CuAuTe (Cmcm)

CuAuTe was derived from AgAuTe (Cmcm; itself made from AgCuS by substitution) by replacing Ag by Cu.

VASP relaxed the cell in PBEsol, with PBE PAW potentials (Cu, Te, Au), a 520 eV cutoff, Gaussian smearing of 0.1 eV. A copy was also relaxed with the machine-learned potential PET-OMat-S.

Computing times, on virtual CPUs of a shared server
Method | k-points | One run
PBEsol (VASP) | 10×10×5 | 3.5 min on 1 CPU
TPSS (VASP) | 10×10×5 | 7.7 min on 4 CPUs
HSE06 (VASP) | 5×5×3 | 4.6 min on 16 CPUs
PET-OMat-S | n/a | under 1 s on 1 CPU
One run is the wall time to compute the 6-atom cell from scratch, at fixed geometry with those k-points, plus any analysis of its bands, orbitals and charges, which differs between methods.

The density of states is a broadened average over interpolated bands, and can be 20% or more from the value at the Fermi level itself.

Formation energy (eV/atom): PBEsol gives 0.112, PET-OMat-S gives 0.064
Volume per atom (Å³): PBEsol gives 21.69, PET-OMat-S gives 23.49
Density of states at E_F (states/eV per atom): PBEsol gives 0.22
Highest phonon at Γ (cm⁻¹): PBEsol gives 254, PET-OMat-S gives 245

It has no band gap in PBEsol.

At 0 K, PBEsol finds no imaginary vibration at the zone centre, though PET-OMat-S finds a vibration that is very soft or unstable. In PBEsol it is unstable against its elements.

The crystal is orthorhombic (Cmcm). Its primitive cell in fractional coordinates:
a, b, c = 4.932, 4.932, 6.758 Å; α, β, γ = 90°, 90°, 127.66°
Cu 0 0 0.5
Cu 0 0 0
Te 0.205 0.795 0.75
Te 0.795 0.205 0.25
Au 0.4865 0.5135 0.25
Au 0.5135 0.4865 0.75